Relaxed structures: Ag2HgSnSe4

In Ag2HgSnSe4, one Sn atom in 4 was replaced by Si or V. All runs used one cell of 32 atoms, in which the atoms and the lattice relaxed.

Si substituting for Sn in Ag2HgSnSe4 (Pmn21), 1 in 4, relaxed in r2SCAN (VASP):
32
Lattice="0 7.4426 7.0545 0 -7.4623 7.0751 8.3775 -0.0098 7.0648" pbc="T T T"
Ag 2.105 1.316 3.427
Hg 0 -2.59 3.831
Se 2.172 -1.142 4.503
Se 0 2.305 4.688
Se 0 -5.034 4.893
Ag 2.024 -1.369 7.122
Ag 6.421 -1.265 7.068
Si 0 -4.99 7.197
Sn 0 2.441 7.244
Hg 4.194 2.625 7.214
Se 1.86 -6.157 7.906
Se 6.517 1.295 7.896
Se 0 -2.847 7.992
Se 2.063 1.146 8.061
Se 4.243 -2.353 8.171
Se 0 4.811 8.16
Ag 6.272 1.306 10.491
Hg 0 -2.735 10.721
Sn 4.189 -2.49 10.729
Ag 2.067 1.317 10.682
Sn 4.189 4.963 10.719
Se 2.102 -1.225 11.517
Se 6.276 6.227 11.506
Se 4.165 -4.889 11.579
Se 6.205 -1.152 11.568
Se 4.212 2.564 11.569
Ag 1.956 -1.274 14.133
Ag 6.353 -1.379 14.187
Hg 4.184 2.615 14.279
Se 6.315 1.136 15.126
Se 4.134 -2.362 15.236
Ag 6.311 1.307 17.746

Si substituting for Sn in Ag2HgSnSe4 (Pmn21), 1 in 4, relaxed in PBEsol (VASP):
32
Lattice="0 7.3341 6.9789 0 -7.3476 6.9932 8.3497 -0.0068 6.9861" pbc="T T T"
Ag 2.092 1.299 3.401
Hg 0 -2.548 3.764
Se 2.146 -1.11 4.466
Se 0 2.253 4.595
Se 0 -4.985 4.796
Ag 2.029 -1.342 7.044
Ag 6.373 -1.242 7.002
Si 0 -4.907 7.113
Hg 4.168 2.571 7.134
Sn 0 2.414 7.16
Se 1.872 -6.072 7.832
Se 6.478 1.269 7.825
Se 0 -2.743 7.889
Se 4.223 -2.294 8.042
Se 2.063 1.115 7.996
Se 0 4.804 8.052
Ag 6.258 1.292 10.387
Hg 0 -2.668 10.592
Sn 4.177 -2.453 10.61
Ag 2.063 1.303 10.577
Sn 4.172 4.888 10.603
Se 4.148 -4.868 11.443
Se 2.085 -1.188 11.41
Se 4.202 2.473 11.436
Se 6.265 6.153 11.403
Se 6.204 -1.117 11.452
Ag 6.321 -1.349 14.03
Ag 1.976 -1.249 13.988
Hg 4.181 2.564 14.12
Se 4.126 -2.301 15.028
Se 6.286 1.108 14.982
Ag 6.287 1.296 17.564

V substituting for Sn in Ag2HgSnSe4 (Pmn21), 1 in 4, spin-polarized, relaxed in r2SCAN (VASP):
32
Lattice="0 7.4276 7.0559 0 -7.4566 7.0863 8.4089 -0.0145 7.0711" pbc="T T T"
Ag 2.128 1.233 3.532
Hg 0 -2.755 3.71
Se 2.129 -1.228 4.504
Se 0 2.38 4.622
Se 0 -5.121 4.879
Ag 1.978 -1.319 7.135
Ag 6.332 -1.245 7.126
V 0 -5.051 7.236
Sn 0 2.488 7.169
Hg 4.246 2.598 7.222
Se 1.946 -6.167 7.999
Se 0 -2.829 8.014
Se 2.045 1.193 8.017
Se 6.463 1.275 7.984
Se 0 4.866 8.08
Se 4.18 -2.356 8.19
Ag 6.281 1.218 10.603
Ag 2.085 1.316 10.628
Hg 0 -2.605 10.681
Sn 4.208 4.957 10.737
Sn 4.201 -2.485 10.752
Se 4.197 -4.892 11.591
Se 2.141 -1.195 11.573
Se 6.28 -1.243 11.575
Se 4.212 2.55 11.576
Se 6.268 6.247 11.558
Ag 2.077 -1.259 14.197
Ag 6.431 -1.333 14.206
Hg 4.163 2.583 14.294
Se 6.364 1.179 15.088
Se 4.229 -2.371 15.262
Ag 6.323 1.302 17.699

V substituting for Sn in Ag2HgSnSe4 (Pmn21), 1 in 4, spin-polarized, relaxed in PBEsol (VASP):
32
Lattice="0 7.3119 6.9789 0 -7.3387 7.0072 8.3728 -0.0134 6.9931" pbc="T T T"
Ag 2.124 1.223 3.494
Hg 0 -2.678 3.648
Se 2.104 -1.187 4.474
Se 0 2.314 4.523
Se 0 -5.04 4.827
Ag 1.973 -1.299 7.06
Ag 6.29 -1.234 7.051
Sn 0 2.45 7.08
Hg 4.214 2.536 7.142
V 0 -4.981 7.159
Se 1.931 -6.077 7.919
Se 0 -2.772 7.899
Se 6.442 1.248 7.905
Se 2.043 1.154 7.96
Se 0 4.846 7.971
Se 4.155 -2.301 8.062
Ag 6.249 1.21 10.487
Ag 2.058 1.306 10.53
Hg 0 -2.55 10.567
Sn 4.184 -2.445 10.633
Sn 4.189 4.88 10.619
Se 4.188 2.457 11.442
Se 6.259 6.171 11.447
Se 4.185 -4.869 11.457
Se 2.114 -1.154 11.461
Se 6.269 -1.2 11.467
Ag 2.083 -1.247 14.044
Ag 6.4 -1.313 14.053
Hg 4.159 2.523 14.135
Se 6.33 1.141 14.953
Se 4.218 -2.314 15.055
Ag 6.315 1.293 17.523
